Relaxed structures from a DFT study of C on Li's site in LiTaO3 (R3c)

They can include metastable forms and reference structures, such as a clean host or a free molecule. Learned potentials proposed many of the starting structures, and made any amorphous part.

A periodic cell (CLi15O48Ta16, charge +3), relaxed in r2SCAN:
80
Lattice="5.1374 -8.8982 0 -5.1374 -8.8982 0 -5.1374 -2.9661 -9.201" pbc="T T T"
Ta -5.137 -14.829 -8.482
Ta -2.624 -10.438 -8.395
Ta -7.728 -10.307 -8.395
Ta -5.063 -5.952 -8.402
O -1.637 -15.006 -7.552
O -1.891 -8.871 -7.559
O -4.115 -16.137 -7.523
O -6.781 -15.055 -7.525
O -4.507 -13.285 -7.531
O -6.732 -11.713 -7.548
O -4.228 -10.57 -7.484
O -7.039 -8.844 -7.486
O -4.135 -7.272 -7.49
O -4.177 -19.446 -7.378
O -1.619 -11.694 -7.377
O -4.474 -4.449 -7.385
Li -7.689 -13.357 -6.892
Li -2.583 -13.356 -6.892
Li 0.003 -8.883 -6.885
Li -5.135 -8.897 -6.813
Ta -2.585 -16.295 -6.18
Ta -5.142 -11.89 -6.181
Ta -2.541 -7.413 -6.181
Ta 0.002 -11.863 -6.147
O -5.786 -10.33 -5.257
O -3.564 -8.743 -5.252
O -6.053 -7.609 -5.25
O -3.586 -17.582 -5.181
O -3.224 -14.776 -5.198
O -6.135 -13.204 -5.2
O -3.529 -12.111 -5.173
O -0.91 -7.609 -5.195
O -3.153 -5.896 -5.182
O -0.984 -13.194 -5.127
O -0.655 -10.339 -5.132
O -3.494 -3.154 -5.121
Li -2.611 -10.413 -4.693
Li -7.707 -10.324 -4.693
Li -5.08 -5.957 -4.69
Li 0.004 -5.933 -4.509
Ta -2.568 -13.44 -3.89
Ta -5.138 -8.899 -3.941
Ta -0.076 -8.856 -3.896
Ta -2.49 -4.4 -3.895
O -1.659 -17.987 -2.969
O -4.135 -10.235 -2.964
O -4.473 -7.365 -2.964
O -4.184 -13.598 -2.875
O 0.953 -13.546 -2.875
O -1.923 -11.848 -2.877
O 0.981 -10.2 -2.875
O 0.588 -7.367 -2.881
O -1.544 -5.718 -2.871
O -1.578 -14.725 -2.824
O -1.683 -9.068 -2.827
O -1.867 -2.898 -2.833
Li -5.084 -11.944 -2.363
Li 2.474 -7.422 -2.363
Li -2.523 -7.33 -2.375
Li 0.002 -11.865 -2.289
Ta 0.118 -14.763 -1.697
Ta -2.562 -10.524 -1.705
Ta 2.455 -10.317 -1.698
Ta 0.001 -5.934 -1.521
O -0.635 -16.661 -0.593
O -0.601 -13.355 -0.615
O -3.597 -11.69 -0.602
O 1.604 -11.636 -0.607
O -0.995 -10.589 -0.606
C -5.134 -8.898 -0.581
O -3.836 -8.918 -0.589
O 1.961 -8.824 -0.612
O -1.08 -7.264 -0.609
O -3.49 -6.17 -0.597
O 1.691 -6.198 -0.604
O -0.613 -4.323 -0.62
O -0.667 -1.122 -0.593
Li -2.52 -13.405 -0.001
Li 2.601 -13.28 -0.003
Li -0.068 -8.906 -0.004

A periodic cell (CLi15O48Ta16, charge +1), relaxed in r2SCAN:
80
Lattice="5.1374 -8.8982 0 -5.1374 -8.8982 0 -5.1374 -2.9661 -9.201" pbc="T T T"
Li -2.547 -16.254 -9.161
Li -5.192 -11.866 -9.153
Li -2.529 -7.457 -9.156
Ta -5.136 -14.827 -8.449
Ta -2.599 -10.461 -8.428
Ta -7.749 -10.315 -8.426
Ta -5.059 -5.924 -8.43
O -1.63 -15.018 -7.551
O -1.914 -8.878 -7.552
O -4.114 -16.14 -7.521
O -6.782 -15.062 -7.522
O -4.509 -13.291 -7.519
O -6.725 -11.697 -7.545
O -4.202 -10.579 -7.491
O -7.055 -8.869 -7.483
O -4.151 -7.249 -7.487
O -4.198 -19.446 -7.419
O -1.61 -11.715 -7.417
O -4.463 -4.431 -7.425
Li -5.126 -17.755 -6.864
Li -2.608 -13.363 -6.872
Li -2.53 -4.48 -6.869
Li -5.133 -8.9 -6.62
Ta 0.001 -11.867 -6.169
Ta -2.545 -16.294 -6.143
Ta -5.16 -11.853 -6.144
Ta -2.569 -7.447 -6.146
O -3.608 -17.599 -5.21
O -3.217 -14.777 -5.197
O -6.144 -13.192 -5.2
O -0.974 -13.2 -5.153
O -3.504 -12.116 -5.205
O -5.748 -10.342 -5.184
O -0.669 -10.347 -5.159
O -3.58 -8.707 -5.179
O -6.084 -7.641 -5.175
O -0.922 -7.62 -5.193
O -3.162 -5.87 -5.215
O -3.496 -3.139 -5.148
Li -7.66 -10.287 -4.651
Li -2.672 -10.391 -4.65
Li -5.077 -6.011 -4.632
Li -0.002 -5.929 -4.53
Ta -2.555 -13.383 -3.883
Ta -0.042 -8.89 -3.884
Ta -2.544 -4.422 -3.882
Ta -5.138 -8.9 -3.622
O -1.832 -17.997 -3.061
O -4.049 -10.384 -3.058
O -4.39 -7.218 -3.058
O -4.185 -13.594 -2.888
O 0.946 -13.522 -2.858
O -1.899 -11.859 -2.856
O 0.951 -10.22 -2.856
O 0.594 -7.37 -2.892
O -1.542 -5.725 -2.887
O -1.89 -2.916 -2.851
O -1.578 -14.704 -2.85
O -1.666 -9.074 -2.843
Li -5.099 -11.94 -2.334
Li 0 -11.876 -2.257
Li 2.487 -7.417 -2.327
Li -2.524 -7.337 -2.333
Ta 0.066 -14.799 -1.653
Ta -2.572 -10.458 -1.657
Ta 2.501 -10.345 -1.66
Ta 0.004 -5.934 -1.539
C -5.14 -8.907 -1.278
O -0.647 -16.582 -0.803
O -3.772 -8.958 -0.807
O -0.736 -1.169 -0.804
O -0.619 -13.359 -0.598
O -3.586 -11.719 -0.604
O 1.604 -11.656 -0.593
O -0.99 -10.574 -0.584
O 1.926 -8.828 -0.614
O -1.07 -7.266 -0.624
O -3.476 -6.152 -0.601
O 1.694 -6.188 -0.622
O -0.622 -4.333 -0.633

A periodic cell (CLi15O48Ta16, charge +2, atomic moments summing to 0.7 μB), relaxed in r2SCAN:
80
Lattice="5.1374 -8.8982 0 -5.1374 -8.8982 0 -5.1374 -2.9661 -9.201" pbc="T T T"
Li -7.657 -16.365 -9.197
Ta -5.137 -14.832 -8.51
Ta -2.626 -10.439 -8.413
Ta -7.727 -10.31 -8.415
Ta -5.064 -5.952 -8.419
O -1.643 -15.01 -7.564
O -6.73 -11.716 -7.558
O -1.896 -8.868 -7.569
O -4.114 -16.142 -7.529
O -6.79 -15.057 -7.534
O -4.51 -13.289 -7.528
O -4.225 -10.568 -7.49
O -7.042 -8.854 -7.492
O -4.146 -7.272 -7.494
O -4.181 -19.447 -7.398
O -1.621 -11.694 -7.395
O -4.474 -4.447 -7.405
Li -5.132 -17.775 -6.885
Li -7.685 -13.364 -6.896
Li -2.591 -13.358 -6.893
Li -5.139 -8.896 -6.806
Ta -2.589 -16.284 -6.184
Ta -5.15 -11.901 -6.186
Ta 0 -11.869 -6.166
Ta -2.532 -7.412 -6.188
O -5.796 -10.338 -5.263
O -3.56 -8.745 -5.26
O -6.056 -7.606 -5.259
O -3.585 -17.585 -5.189
O -3.223 -14.769 -5.205
O -6.147 -13.201 -5.202
O -3.531 -12.104 -5.184
O -0.91 -7.619 -5.201
O -3.162 -5.896 -5.193
O -0.986 -13.194 -5.143
O -0.655 -10.344 -5.146
O -3.5 -3.154 -5.134
Li -2.569 -19.222 -4.671
Li -2.614 -10.412 -4.672
Li -5.084 -5.961 -4.667
Li 0.003 -5.933 -4.508
Ta -2.561 -13.406 -3.883
Ta -5.135 -8.903 -3.945
Ta -0.057 -8.881 -3.884
Ta -2.524 -4.416 -3.886
O -1.659 -17.989 -2.975
O -4.138 -10.24 -2.976
O -4.478 -7.365 -2.976
O -4.193 -13.593 -2.888
O 0.947 -13.562 -2.875
O -1.931 -11.838 -2.88
O 0.991 -10.198 -2.876
O 0.596 -7.363 -2.894
O -1.544 -5.73 -2.884
O -1.585 -14.71 -2.831
O -1.675 -9.061 -2.836
O -1.876 -2.913 -2.838
Li -5.089 -11.938 -2.366
Li 2.483 -7.426 -2.367
Li -2.534 -7.336 -2.367
Li 0.005 -11.868 -2.293
Ta 0.09 -14.807 -1.676
Ta -2.586 -10.483 -1.68
Ta 2.503 -10.32 -1.681
Ta 0.001 -5.935 -1.536
C -5.134 -8.901 -0.651
O -0.626 -16.64 -0.638
O -0.612 -13.359 -0.603
O -3.609 -11.708 -0.616
O 1.589 -11.642 -0.607
O -0.992 -10.579 -0.598
O -3.815 -8.939 -0.637
O 1.954 -8.811 -0.622
O -1.066 -7.269 -0.618
O -3.471 -6.177 -0.613
O 1.691 -6.186 -0.616
O -0.626 -4.33 -0.631
O -0.691 -1.131 -0.643
Li 2.592 -13.278 0
Li -0.067 -8.912 0

A periodic cell (CLi15O48Ta16, charge +2, atomic moments summing to 0.7 μB), relaxed in r2SCAN:
80
Lattice="5.1374 -8.8982 0 -5.1374 -8.8982 0 -5.1374 -2.9661 -9.201" pbc="T T T"
Li -5.069 -11.93 -9.171
Li -2.525 -7.462 -9.143
C -9.444 -12.052 -8.616
Ta -7.461 -10.294 -8.568
Ta -5.221 -6.069 -8.621
Ta -5.138 -14.824 -8.489
Ta -2.527 -10.418 -8.46
O -4.193 -19.843 -7.787
O -4.426 -4.258 -7.809
O -4.088 -16.15 -7.538
O -6.762 -15.044 -7.506
O -1.61 -15.021 -7.48
O -4.484 -13.293 -7.524
O -6.677 -11.686 -7.511
O -4.206 -10.577 -7.509
O -7.013 -8.859 -7.482
O -1.926 -8.85 -7.512
O -4.134 -7.212 -7.524
O -1.599 -11.717 -7.411
Li -2.59 -13.365 -6.957
Li -7.567 -13.33 -6.812
Li -5.066 -8.895 -6.792
Li -0.068 -8.709 -6.806
Ta -2.579 -16.305 -6.154
Ta -5.108 -11.851 -6.182
Ta -2.593 -7.406 -6.193
Ta -0.099 -11.881 -6.076
O -3.615 -17.657 -5.263
O -3.521 -3.177 -5.272
O -3.253 -14.792 -5.189
O -0.974 -13.275 -5.205
O -6.145 -13.173 -5.244
O -3.468 -12.083 -5.188
O -5.756 -10.332 -5.199
O -0.675 -10.343 -5.201
O -3.598 -8.715 -5.224
O -6.085 -7.623 -5.189
O -0.942 -7.649 -5.208
O -3.219 -5.865 -5.242
Li -0.082 -5.935 -4.691
Li -2.643 -10.347 -4.647
Li -2.567 -1.501 -4.582
Li -5.102 -5.984 -4.521
Ta -2.588 -13.405 -3.895
Ta -5.157 -8.895 -3.861
Ta -2.578 -4.444 -3.894
Ta -0.011 -8.891 -3.847
O -1.539 -5.765 -2.955
O -1.946 -2.893 -2.98
O -1.659 -17.995 -2.913
O -1.567 -14.672 -2.908
O 0.945 -13.568 -2.904
O -4.213 -13.523 -2.876
O -1.883 -11.856 -2.911
O -4.103 -10.203 -2.911
O 0.982 -10.224 -2.928
O -1.653 -9.092 -2.854
O -4.486 -7.356 -2.927
O 0.685 -7.37 -2.923
Li -2.573 -7.356 -2.504
Li -5.186 -11.785 -2.41
Li 0.073 -11.909 -2.232
Li 2.615 -7.431 -2.213
Ta -2.535 -10.537 -1.655
Ta 0.067 -5.945 -1.655
Ta -0.004 -14.863 -1.562
Ta 2.569 -10.377 -1.59
O -3.58 -11.782 -0.667
O -0.968 -7.354 -0.684
O -0.946 -1.839 -0.691
O -1.07 -16.088 -0.623
O -0.605 -13.304 -0.617
O 1.541 -11.696 -0.642
O -0.936 -10.591 -0.605
O 1.952 -8.859 -0.598
O -3.469 -6.221 -0.593
O 1.605 -6.147 -0.593
O -0.729 -4.513 -0.577
O -3.322 -9.059 -0.36
Li 2.45 -13.327 -0.048

A periodic cell (CLi15O48Ta16, charge +1), relaxed in r2SCAN:
80
Lattice="5.1374 -8.8982 0 -5.1374 -8.8982 0 -5.1374 -2.9661 -9.201" pbc="T T T"
Li -2.589 -7.46 -9.159
Ta -5.15 -14.831 -8.494
Ta -2.564 -10.4 -8.487
Ta -5.166 -5.958 -8.493
Ta -7.647 -10.216 -8.392
O -6.741 -11.688 -7.561
O -4.113 -16.155 -7.546
O -6.788 -15.046 -7.526
O -1.657 -15.026 -7.495
O -4.507 -13.298 -7.538
O -1.622 -11.681 -7.454
O -4.239 -10.585 -7.521
O -1.937 -8.856 -7.524
O -6.942 -8.802 -7.463
O -4.136 -7.27 -7.547
O -4.488 -4.441 -7.511
O -4.143 -19.423 -7.442
Li -2.58 -13.322 -6.966
Li -0.026 -8.879 -6.868
Li -2.567 -4.467 -6.853
Li -5.042 -8.897 -6.838
Ta -2.583 -16.296 -6.161
Ta -5.161 -11.856 -6.215
Ta -0.024 -11.876 -6.22
Ta -2.583 -7.41 -6.208
O -6.167 -13.191 -5.264
O -1.039 -13.201 -5.254
O -3.228 -5.881 -5.252
O -3.587 -17.622 -5.224
O -3.305 -14.79 -5.22
O -3.529 -12.074 -5.205
O -5.796 -10.331 -5.222
O -0.654 -10.344 -5.221
O -3.614 -8.729 -5.246
O -6.097 -7.593 -5.168
O -0.956 -7.64 -5.209
O -3.522 -3.181 -5.227
Li -2.601 -10.367 -4.854
Li 0.002 -14.801 -4.595
Li 2.541 -10.397 -4.58
Li -0.104 -5.954 -4.569
Ta -2.625 -13.439 -3.96
Ta -5.146 -8.902 -3.882
Ta -0.029 -8.918 -3.888
Ta -2.579 -4.433 -3.92
O -1.569 -14.683 -2.971
O -1.805 -11.915 -2.956
O -1.558 -5.76 -2.967
O -1.951 -2.911 -2.959
O -1.645 -17.999 -2.905
O -4.207 -13.555 -2.89
O 0.926 -13.582 -2.938
O -4.115 -10.243 -2.934
O 0.993 -10.224 -2.935
O -1.676 -9.116 -2.873
O -4.479 -7.398 -2.89
O 0.615 -7.385 -2.924
Li -2.535 -7.363 -2.426
Li 0.136 -11.918 -2.283
Li 2.558 -7.414 -2.255
Li -0.062 -2.975 -2.274
Ta -2.479 -10.65 -1.8
Ta -0.027 -14.818 -1.605
Ta 2.563 -10.369 -1.597
Ta -0.033 -5.955 -1.59
O -1.133 -16.028 -0.676
O -0.646 -13.272 -0.655
O -3.578 -11.72 -0.658
O 1.514 -11.69 -0.658
O -1.117 -7.298 -0.668
O -0.955 -1.84 -0.672
O -0.993 -10.559 -0.605
O -3.535 -8.971 -0.587
O 1.916 -8.863 -0.612
O -3.534 -6.18 -0.574
O 1.563 -6.157 -0.593
O -0.69 -4.454 -0.601
Li 2.518 -13.269 -0.055
C -4.636 -8.933 -0.134
Li -0.045 -8.897 -0.007

A periodic cell (CLi15O48Ta16, charge +1), relaxed in r2SCAN:
80
Lattice="5.1374 -8.8982 0 -5.1374 -8.8982 0 -5.1374 -2.9661 -9.201" pbc="T T T"
Li -2.57 -7.463 -9.191
C -4.914 -20.304 -8.935
Ta -5.149 -14.823 -8.481
Ta -2.687 -10.384 -8.457
Ta -7.57 -10.26 -8.46
Ta -5.157 -5.995 -8.485
O -1.901 -8.884 -7.556
O -4.108 -16.12 -7.509
O -6.783 -15.063 -7.513
O -1.651 -15.017 -7.486
O -4.511 -13.286 -7.523
O -6.711 -11.696 -7.534
O -4.287 -10.542 -7.501
O -6.94 -8.778 -7.502
O -4.124 -7.324 -7.53
O -4.447 -4.587 -7.356
O -1.799 -11.683 -7.326
O -3.992 -19.225 -7.248
Li -7.668 -13.373 -6.931
Li -2.612 -13.383 -6.875
Li -5.103 -8.865 -6.78
Li -0.02 -8.789 -6.813
Ta 0.015 -11.812 -6.585
Ta -2.568 -16.321 -6.169
Ta -5.151 -11.866 -6.16
Ta -2.581 -7.44 -6.201
O -3.531 -3.237 -5.255
O -3.554 -17.585 -5.165
O -3.234 -14.786 -5.193
O -6.145 -13.228 -5.249
O -1.041 -13.134 -5.224
O -3.554 -12.08 -5.15
O -5.803 -10.337 -5.199
O -0.602 -10.347 -5.242
O -3.585 -8.775 -5.223
O -0.935 -7.658 -5.238
O -6.05 -7.6 -5.19
O -3.195 -5.948 -5.183
Li -2.532 -10.432 -4.872
Li -5.111 -5.864 -4.891
Li 2.49 -10.397 -4.667
Li -0.031 -6 -4.587
Ta -2.474 -13.426 -3.974
Ta -2.572 -4.372 -4.005
Ta -0.064 -8.996 -3.927
Ta -5.143 -8.882 -3.863
O 0.582 -7.393 -2.955
O -1.931 -2.899 -2.952
O -1.639 -17.974 -2.889
O -1.555 -14.719 -2.855
O -4.16 -13.563 -2.885
O 0.94 -13.537 -2.883
O -1.883 -11.855 -2.86
O -4.166 -10.216 -2.858
O 0.997 -10.213 -2.906
O -1.694 -9.104 -2.854
O -4.454 -7.384 -2.88
O -1.552 -5.717 -2.934
Li 2.45 -7.449 -2.423
Li -2.491 -7.342 -2.425
Li 0.085 -11.833 -2.291
Li -0.026 -2.993 -2.274
Ta 0.129 -14.748 -1.675
Ta -2.557 -10.551 -1.72
Ta 0.021 -5.926 -1.699
Ta 2.599 -10.382 -1.592
O 1.5 -11.679 -0.654
O -1.048 -7.296 -0.662
O 1.706 -6.217 -0.669
O -0.649 -13.367 -0.595
O -3.582 -11.693 -0.595
O -1.015 -10.56 -0.568
O 1.985 -8.841 -0.607
O -3.461 -6.067 -0.579
O -0.617 -4.466 -0.592
O -0.96 -1.808 -0.6
O -0.595 -16.486 -0.326
O -3.744 -8.684 -0.33
Li 2.571 -13.261 -0.007
Li -0.037 -8.926 -0.04

A periodic cell (CLi37O114Ta38, charge +3), relaxed in r2SCAN:
190
Lattice="7.706 10.3812 4.6005 12.8434 -1.483 -4.6005 -5.1374 11.8642 -4.6005" pbc="T T T"
O 8.382 8.897 -7.446
O 6.078 10.537 -7.446
O 8.649 11.713 -7.446
Li 5.118 8.901 -6.853
Li 10.278 8.884 -6.853
Li 7.713 13.359 -6.851
Ta 10.295 5.901 -6.151
Ta 2.527 10.378 -6.15
Ta 7.704 10.381 -6.198
Ta 10.288 14.866 -6.15
O 4.503 7.477 -5.266
O 11.819 9.064 -5.266
O 6.788 14.606 -5.266
O 12.214 2.905 -5.212
O 9.272 4.586 -5.227
O 6.793 5.716 -5.242
O 11.938 5.685 -5.236
O 9.647 7.433 -5.216
O 1.519 9.063 -5.235
O 6.698 9.068 -5.209
O -1.028 10.213 -5.213
O 4.178 10.174 -5.215
O 9.345 10.171 -5.209
O 1.899 11.921 -5.227
O 7.066 11.91 -5.21
O 12.198 11.928 -5.243
O 4.117 13.502 -5.242
O 9.286 13.539 -5.215
O 11.938 14.639 -5.228
O 9.653 16.397 -5.236
O 11.923 18.027 -5.212
Li 10.288 2.918 -4.615
Li 2.564 7.445 -4.581
Li 7.717 7.418 -4.582
Li 12.815 7.399 -4.581
Li -0.055 11.874 -4.614
Li 5.131 11.851 -4.59
Li 10.262 11.875 -4.59
Li 7.73 16.299 -4.581
Li 12.874 16.352 -4.614
Ta 7.694 4.426 -3.884
Ta 12.86 4.412 -3.884
Ta -0.045 8.9 -3.885
Ta 5.145 8.892 -3.895
Ta 10.273 8.911 -3.895
Ta 7.692 13.342 -3.895
Ta 2.55 13.366 -3.884
Ta 12.864 13.351 -3.884
Ta 10.294 17.832 -3.885
Ta 10.194 -0.085 -3.843
Ta -2.607 13.458 -3.843
Ta 15.522 17.773 -3.843
O 10.936 1.486 -2.985
O 3.573 3.149 -2.954
O 11.198 4.208 -2.954
O 0.608 10.443 -2.955
O 16.032 10.421 -2.954
O -1.618 12.029 -2.985
O 11.303 16.496 -2.955
O 3.505 17.576 -2.953
O 13.791 17.631 -2.984
O 8.599 -0.175 -2.916
O 5.745 1.517 -2.913
O 8.705 3.096 -2.945
O 13.886 3.108 -2.94
O 6.049 4.213 -2.924
O 3.214 5.99 -2.941
O 8.346 5.958 -2.931
O 13.472 5.951 -2.931
O 0.982 7.602 -2.931
O 6.134 7.561 -2.934
O 11.293 7.576 -2.943
O -1.687 8.664 -2.94
O 3.479 8.676 -2.942
O 8.633 8.675 -2.935
O 13.752 8.69 -2.94
O 5.76 10.431 -2.935
O 10.932 10.432 -2.932
O 3.55 12.037 -2.929
O 8.717 12.041 -2.935
O 13.873 12.034 -2.925
O 16.359 13.119 -2.913
O 0.892 13.157 -2.944
O 6.045 13.153 -2.932
O 11.213 13.151 -2.929
O -1.887 14.884 -2.917
O 3.188 14.899 -2.924
O 8.338 14.894 -2.943
O 13.512 14.893 -2.946
O 16.398 16.436 -2.918
O 1.006 16.51 -2.914
O 6.144 16.466 -2.94
O 8.656 17.594 -2.931
O 10.911 19.373 -2.94
Li 10.286 5.922 -2.362
Li 2.549 10.374 -2.361
Li 7.703 10.381 -2.35
Li 10.273 14.848 -2.362
Li 5.149 5.923 -2.274
Li 15.341 5.91 -2.287
Li 0.01 6.003 -2.286
Li 12.842 10.398 -2.274
Li 5.119 14.822 -2.273
Li 7.756 19.233 -2.287
Li 7.656 1.508 -2.241
Li 15.412 14.778 -2.241
Li 0.042 14.859 -2.241
Ta 0.122 3.067 -1.759
Ta 17.829 7.473 -1.758
Ta 5.158 20.605 -1.759
Ta 10.289 2.892 -1.651
Ta -0.076 11.887 -1.651
Ta 12.897 16.366 -1.652
Ta 5.094 2.954 -1.579
Ta 2.569 7.42 -1.598
Ta 7.708 7.396 -1.612
Ta 12.835 7.416 -1.598
Ta 15.441 11.836 -1.579
Ta 5.115 11.87 -1.613
Ta 10.287 11.879 -1.614
Ta 7.705 16.309 -1.598
Ta 2.576 16.356 -1.58
O 4.022 1.6 -0.681
O 9.626 4.453 -0.656
O 1.548 6.082 -0.659
O 14.505 7.202 -0.66
O 7.061 8.946 -0.672
O 9.269 10.544 -0.672
O 17.149 11.585 -0.682
O 1.607 11.681 -0.656
O 6.78 11.657 -0.672
O 11.876 15.012 -0.656
O 7.057 17.863 -0.659
O 1.939 17.961 -0.682
O 1.657 2.743 -0.645
O 6.745 2.747 -0.631
O 4.491 4.495 -0.607
O 6.691 6.1 -0.623
O 11.845 6.078 -0.636
O 4.203 7.223 -0.611
O 9.355 7.187 -0.639
O 1.905 8.947 -0.637
O 12.19 8.929 -0.611
O 17.341 8.966 -0.646
O 4.111 10.549 -0.638
O 14.408 10.543 -0.607
O 11.918 11.647 -0.622
O 4.501 13.4 -0.622
O 9.644 13.41 -0.639
O 14.795 13.369 -0.631
O 1.57 15.03 -0.631
O 6.718 14.993 -0.61
O 4.211 16.107 -0.607
O 9.36 16.121 -0.637
O 4.11 19.438 -0.646
Li 5.145 8.932 -0.124
Li 10.237 8.891 -0.126
Li 7.728 13.322 -0.126
Li 7.662 4.43 0.013
Li 2.576 4.506 0.025
Li 15.354 8.879 0.024
Li 12.877 13.321 0.012
Li 2.57 13.392 0.013
Li 5.178 17.758 0.025
Ta 10.251 5.816 0.609
Ta 7.703 10.382 0.623
Ta 2.476 10.458 0.609
Ta 10.383 14.87 0.609
Ta 5.139 5.948 0.718
Ta 12.825 10.378 0.718
Ta 5.146 14.819 0.719
O 8.696 9.035 1.599
O 6.04 10.195 1.6
O 8.373 11.915 1.599
O 3.495 5.743 1.676
O 10.929 7.42 1.669
O 5.811 7.494 1.711
O 3.526 9.069 1.67
O 13.826 9.057 1.675
O 11.15 10.188 1.712
O 6.148 13.464 1.712
O 8.655 14.657 1.67
O 5.79 16.347 1.675
Li 7.726 7.356 2.19
Li 5.071 11.873 2.19
Li 10.312 11.915 2.185
O 7.034 9.26 3.956
C 7.703 10.382 3.962
O 9.008 10.364 3.956
O 7.065 11.522 3.956

A periodic cell (CLi37O114Ta38, charge +1), relaxed in r2SCAN:
190
Lattice="7.706 10.3812 4.6005 12.8434 -1.483 -4.6005 -5.1374 11.8642 -4.6005" pbc="T T T"
O 8.389 8.911 -7.485
O 6.111 10.546 -7.444
O 8.722 11.726 -7.432
Li 5.149 8.895 -6.861
Li 7.729 13.37 -6.85
Li 10.301 8.895 -6.849
Ta 10.276 5.93 -6.172
Ta 2.583 10.412 -6.172
Ta 7.715 10.382 -6.191
Ta 10.274 14.908 -6.121
O 12.224 3.041 -5.226
O 9.271 4.603 -5.216
O 6.788 5.725 -5.209
O 11.923 5.729 -5.208
O 4.506 7.47 -5.216
O 9.635 7.457 -5.214
O 1.55 9.077 -5.238
O 6.722 9.072 -5.197
O 11.834 9.068 -5.236
O -0.962 10.195 -5.224
O 4.214 10.183 -5.2
O 9.357 10.171 -5.208
O 1.91 11.921 -5.217
O 7.086 11.917 -5.219
O 12.191 11.927 -5.228
O 4.132 13.491 -5.226
O 9.29 13.538 -5.215
O 6.784 14.622 -5.225
O 11.923 14.663 -5.186
O 9.6 16.402 -5.204
O 11.82 17.951 -5.226
C -4.598 11.837 -4.768
Li 10.28 2.951 -4.589
Li 2.57 7.438 -4.572
Li 7.713 7.413 -4.562
Li 12.841 7.424 -4.569
Li -0.041 11.863 -4.586
Li 5.157 11.858 -4.553
Li 10.271 11.868 -4.563
Li 12.86 16.326 -4.551
Li 7.71 16.311 -4.549
Ta 10.299 -0.06 -3.888
Ta 7.707 4.437 -3.881
Ta 12.852 4.455 -3.873
Ta -0.004 8.904 -3.883
Ta 5.148 8.903 -3.874
Ta 10.272 8.907 -3.88
Ta 2.567 13.336 -3.87
Ta 7.708 13.346 -3.875
Ta 12.845 13.35 -3.866
Ta 10.292 17.825 -3.858
Ta 15.424 17.787 -3.869
Ta -2.479 13.532 -3.766
O -1.583 12.047 -2.957
O 8.62 -0.202 -2.926
O 5.749 1.513 -2.906
O 10.941 1.512 -2.921
O 3.575 3.138 -2.937
O 8.712 3.109 -2.929
O 13.889 3.127 -2.932
O 6.057 4.225 -2.904
O 11.205 4.227 -2.92
O 3.214 5.993 -2.927
O 8.348 5.967 -2.918
O 13.5 5.986 -2.916
O 1.004 7.589 -2.93
O 6.146 7.574 -2.91
O 11.287 7.584 -2.924
O -1.645 8.686 -2.92
O 3.494 8.7 -2.921
O 8.639 8.681 -2.9
O 13.765 8.69 -2.911
O 0.628 10.442 -2.931
O 5.791 10.429 -2.908
O 10.919 10.428 -2.908
O 16.05 10.43 -2.909
O 3.571 12.02 -2.91
O 8.713 12.023 -2.925
O 13.833 12.022 -2.92
O 6.065 13.134 -2.915
O 11.193 13.145 -2.912
O 16.335 13.132 -2.912
O 0.916 13.154 -2.916
O 3.222 14.875 -2.939
O 8.357 14.879 -2.919
O 13.494 14.879 -2.911
O -1.789 14.96 -2.87
O 6.143 16.434 -2.95
O 16.43 16.448 -2.929
O 1.017 16.479 -2.919
O 11.288 16.489 -2.915
O 3.511 17.593 -2.925
O 8.637 17.58 -2.92
O 13.781 17.593 -2.912
O 10.934 19.344 -2.907
Li 7.688 1.476 -2.279
Li 5.133 5.929 -2.267
Li 10.285 5.928 -2.335
Li 0.005 5.95 -2.262
Li 15.414 5.96 -2.263
Li 2.561 10.382 -2.264
Li 7.716 10.376 -2.263
Li 12.838 10.379 -2.263
Li 5.14 14.805 -2.252
Li 10.278 14.842 -2.27
Li 15.415 14.823 -2.263
Li 7.851 19.223 -2.263
Li 0.08 14.854 -2.196
Ta 5.255 20.477 -1.814
Ta 10.298 2.881 -1.63
Ta -0.002 2.993 -1.594
Ta 5.124 2.966 -1.587
Ta 2.574 7.435 -1.582
Ta 7.699 7.397 -1.578
Ta 12.843 7.406 -1.578
Ta 17.989 7.394 -1.59
Ta 0.002 11.873 -1.578
Ta 5.141 11.857 -1.568
Ta 10.272 11.881 -1.581
Ta 15.404 11.864 -1.563
Ta 2.583 16.301 -1.575
Ta 7.706 16.307 -1.58
Ta 12.852 16.314 -1.572
O 11.831 6.057 -0.658
O 19.433 10.678 -0.664
O 1.634 20.388 -0.675
O 1.643 -0.056 -0.596
O 4.053 1.623 -0.648
O 1.632 2.715 -0.574
O 6.755 2.738 -0.619
O 9.59 4.45 -0.647
O 4.468 4.483 -0.613
O 1.565 6.113 -0.627
O 6.695 6.071 -0.625
O 4.217 7.2 -0.63
O 9.362 7.182 -0.622
O 14.483 7.225 -0.603
O 7.078 8.928 -0.601
O 12.174 8.932 -0.611
O 17.357 8.923 -0.602
O 1.923 8.96 -0.623
O 4.135 10.543 -0.61
O 9.261 10.546 -0.628
O 14.374 10.54 -0.613
O 6.787 11.643 -0.596
O 11.896 11.649 -0.594
O 1.639 11.661 -0.618
O 17.007 11.655 -0.582
O 4.498 13.392 -0.618
O 9.621 13.402 -0.617
O 14.746 13.401 -0.618
O 1.563 14.979 -0.627
O 6.707 14.992 -0.624
O 11.839 14.993 -0.624
O 4.238 16.098 -0.63
O 9.356 16.115 -0.623
O 1.951 17.795 -0.591
O 7.06 17.849 -0.638
O 4.159 19.43 -0.647
Li 10.243 8.896 -0.228
Li 7.65 4.411 0.028
Li 2.547 4.519 0.015
Li 5.138 8.887 0.03
Li 15.412 8.915 0.038
Li 2.571 13.344 0.046
Li 12.828 13.343 0.036
Li 7.7 13.354 0.026
Li 5.141 17.769 0.068
Ta 10.233 5.777 0.609
Ta 5.13 5.924 0.721
Ta 2.568 10.383 0.732
Ta 7.717 10.376 0.726
Ta 12.833 10.363 0.723
Ta 5.133 14.834 0.723
Ta 10.276 14.853 0.711
O 11.057 7.337 1.632
O 5.772 7.465 1.647
O 6.169 13.513 1.649
O 3.489 5.752 1.698
O 8.746 9.026 1.668
O 3.576 9.059 1.679
O 13.842 9.053 1.681
O 6.083 10.167 1.704
O 11.173 10.162 1.732
O 8.376 11.888 1.711
O 8.636 14.636 1.684
O 5.789 16.357 1.684
Li 10.321 11.912 2.202
Li 7.665 7.395 2.344
Li 5.151 11.882 2.346
